Gd2AuGa7 (P4mm)

The starting structure is that of Ce2PdGa7 (P4mm), with Ce replaced by Gd, and Pd replaced by Au.

Method
VASP relaxed the atoms and the lattice in PBE+U, with PBE PAW potentials (Ga_d, Gd, Au), a 520 eV cutoff, Gaussian smearing of 0.1 eV, U = 6 eV on Gd f and 6×6×1 k-points along the computed cell's own vectors. The spins are collinear and spin–orbit coupling is left out, so no moment has an orbital part. An atom's moment is the part within a sphere round it, so the atoms' moments needn't add up to the cell's. In a test, a search of spin orders like the one below ended with antiparallel spins for three in four known antiferromagnets, and with parallel ones for seven in eight ferromagnets.

Computing times, on virtual CPUs of a shared Intel Xeon server
Method | k-points | Work | Runs | Total CPU time
PBE+U (VASP) | 6×6×1 | 1 cell of 20 atoms, relaxed | 13 | 19 h
A total includes any relaxation, mostly from another method's geometry, and further runs for band edges, spin states, other properties or references, whose cells and meshes can differ.

The PBE+U formation energy is against the pure elements, each relaxed by the same method, and has no fitted corrections. In a test on known compounds, such values lay typically 0.05 eV per atom from measured enthalpies, and over 0.18 in one case of ten. It doesn't show whether the crystal is stable against other compounds.

Structure
The crystal is tetragonal (P4mm). Its 20-atom cell in POSCAR format:
Gd2AuGa7
1.0
4.2946 0 0
0 4.2946 0
0 0 21.749
Ga Gd Au
14 4 2
Direct
0 0.5 0.1256
0.5 0 0.3746
0.5 0 0.1256
0 0.5 0.3746
0 0 0.307
0 0 0.1946
0.5 0.5 0.4437
0 0.5 0.6256
0.5 0 0.8746
0.5 0 0.6256
0 0.5 0.8746
0 0 0.807
0 0 0.6946
0.5 0.5 0.9437
0 0 0.4991
0.5 0.5 0.2476
0 0 0.9991
0.5 0.5 0.7476
0.5 0.5 0.0574
0.5 0.5 0.5574

Spin moments in μB, in the same order of atoms:
PBE+U: 0.01 0.00 0.01 0.00 0.00 0.01 −0.01 −0.01 0.00 −0.01 0.00 0.00 −0.01 0.01 6.94 −6.94 −6.94 6.94 0.01 −0.01

Results
Property | Method and value
Net spin moment of the 20-atom cell | PBE+U gives 0.00 μB
Formation energy | PBE+U gives −0.448 eV/atom
Volume | PBE+U gives 20.06 Å³ per atom

In PBE+U the state given has antiparallel spins that cancel, and no gap or one of under 0.1 eV. Its spins started with sizes of 7 μB on Gd. The cell was doubled to hold this order. The crystal was first relaxed from a start with parallel spins, and two other patterns of signs were then tried at that geometry. The lower lay 5 meV per atom of Gd below the first state, so it was relaxed in its turn and is the one given. The first had parallel spins, with a net moment of 28.68 μB for this cell. So small a difference leaves the true order open. The relaxation kept the symmetry of the atoms and their starting spins. Any distortions of under 0.02 Å were then averaged out.